Crystal record: AgHg5Cu (I4mm)

This crystal was built from Ag6Cu (Immm) by replacing 83.3% of the Ag by Au in an ordered pattern, then replacing Au by Hg.

The geometry is from PBEsol (420 eV cutoff) under symmetry constraints. Values from the hybrid HSE06, the machine-learned potential MACE-MPA-0 and r2SCAN follow a separate relaxation.

Computing times, on virtual CPUs of a shared Intel Xeon server
Method | k-points | One run
PBEsol | 12×12×12 | 5.2 min on 2 CPUs
r2SCAN | 12×12×12 | 4.1 min on 2 CPUs
HISS | 10×10×10 | 2.7 min on 16 CPUs
HSE06 | 10×10×10 | 2.5 min on 16 CPUs
MACE-MPA-0 | n/a | under 1 s on 1 CPU
One run is the wall time to compute the 7-atom cell from scratch, at fixed geometry with those k-points, plus any analysis of its bands, orbitals and charges, which differs between methods.

The cell's proportions changed by 92% as it relaxed. A machine-learned potential finds that this structure, once disturbed, distorts and gains at least 34 meV per atom. HSE06 tends to make a metal's bands too wide and its moments too large, so a GGA is often nearer to measurement. The density of states is a broadened average over interpolated bands, and can be 20% or more from the value at the Fermi level itself.

Property | Method and value
Formation energy (eV/atom) | PBEsol gives 0.077, HSE06 gives 0.067, MACE-MPA-0 gives 0.132, r2SCAN gives 0.125
Volume per atom (Å³) | PBEsol gives 19.60, HSE06 gives 20.78, MACE-MPA-0 gives 21.70, r2SCAN gives 20.80
Density of states at E_F (states/eV per atom) | PBEsol gives 0.33, HSE06 gives 0.26, r2SCAN gives 0.32
Highest phonon at Γ (cm⁻¹) | PBEsol gives 141, MACE-MPA-0 gives 112, r2SCAN gives 123

It has no band gap in PBEsol. It has none in HISS or HSE06 either.

At 0 K, PBEsol finds a vibration that is very soft or unstable. In PBEsol it is unstable against its elements.

The crystal is tetragonal, I4mm (No. 107), with a = 3.021 Å, c = 30.069 Å. Its sites are Cu 2a (0, 0, 0.0022); Hg 2a (0, 0, 0.1416), 2a (0, 0, 0.8616), 2a (0, 0, 0.2800), 2a (0, 0, 0.4437), 2a (0, 0, 0.5604); Ag 2a (0, 0, 0.7104).